Relaxed structures: TiPd8

One point defect at a time was put into TiPd8: Pd vacancy (next to 10 Pd and 2 Ti); N interstitial. The perfect cell has 27 atoms. Its lattice was held, and the atoms relaxed.

A neutral Pd vacancy (next to 10 Pd and 2 Ti) in TiPd8 (I4/mmm), 27-atom cell, relaxed in r2SCAN (VASP):
{"group": "Fmm2", "cell": {"a": 11.676, "b": 11.736, "c": 11.736}, "sites": [["Pd", "4a", 0, 0, 0.6651], ["Pd", "8c", 0, 0.1553, 0.4966], ["Pd", "8c", 0, 0.1637, 0.1656], ["Pd", "8c", 0, 0.1679, 0.8352], ["Pd", "8d", 0.1646, 0, 0.1642], ["Pd", "8d", 0.1656, 0, 0.8367], ["Pd", "16e", 0.164, 0.1592, 0.3359], ["Pd", "16e", 0.1659, 0.165, 0.9995], ["Pd", "16e", 0.1667, 0.1649, 0.6651], ["Ti", "4a", 0, 0, 0.0009], ["Ti", "8d", 0.1686, 0, 0.4994]]}

A neutral Pd vacancy (next to 10 Pd and 2 Ti) in TiPd8 (I4/mmm), 27-atom cell, relaxed in PBEsol (VASP):
{"group": "Fmm2", "cell": {"a": 11.577, "b": 11.619, "c": 11.619}, "sites": [["Pd", "4a", 0, 0, 0.665], ["Pd", "8c", 0, 0.1567, 0.4967], ["Pd", "8c", 0, 0.1639, 0.166], ["Pd", "8c", 0, 0.1675, 0.835], ["Pd", "8d", 0.1645, 0, 0.1646], ["Pd", "8d", 0.166, 0, 0.8364], ["Pd", "16e", 0.1641, 0.1602, 0.3354], ["Pd", "16e", 0.1661, 0.1651, 0.9996], ["Pd", "16e", 0.1667, 0.1651, 0.6653], ["Ti", "4a", 0, 0, 0.0009], ["Ti", "8d", 0.1679, 0, 0.4993]]}

A neutral N interstitial in TiPd8 (I4/mmm), 27-atom cell, relaxed in r2SCAN (VASP):
{"group": "I4/mmm", "cell": {"a": 8.299, "c": 11.676}, "sites": [["N", "2a", 0, 0, 0], ["Pd", "8h", 0.1746, 0.1746, 0], ["Pd", "8j", 0, 0.3278, 0.5], ["Pd", "16m", 0.1626, 0.1626, 0.3314], ["Pd", "16n", 0, 0.3316, 0.1674], ["Ti", "2b", 0, 0, 0.5], ["Ti", "4e", 0, 0, 0.1717]]}

A neutral N interstitial in TiPd8 (I4/mmm), 27-atom cell, relaxed in PBEsol (VASP):
{"group": "I4/mmm", "cell": {"a": 8.216, "c": 11.577}, "sites": [["N", "2a", 0, 0, 0], ["Pd", "8h", 0.1741, 0.1741, 0], ["Pd", "8j", 0, 0.3287, 0.5], ["Pd", "16m", 0.163, 0.163, 0.3317], ["Pd", "16n", 0, 0.332, 0.1675], ["Ti", "2b", 0, 0, 0.5], ["Ti", "4e", 0, 0, 0.1724]]}
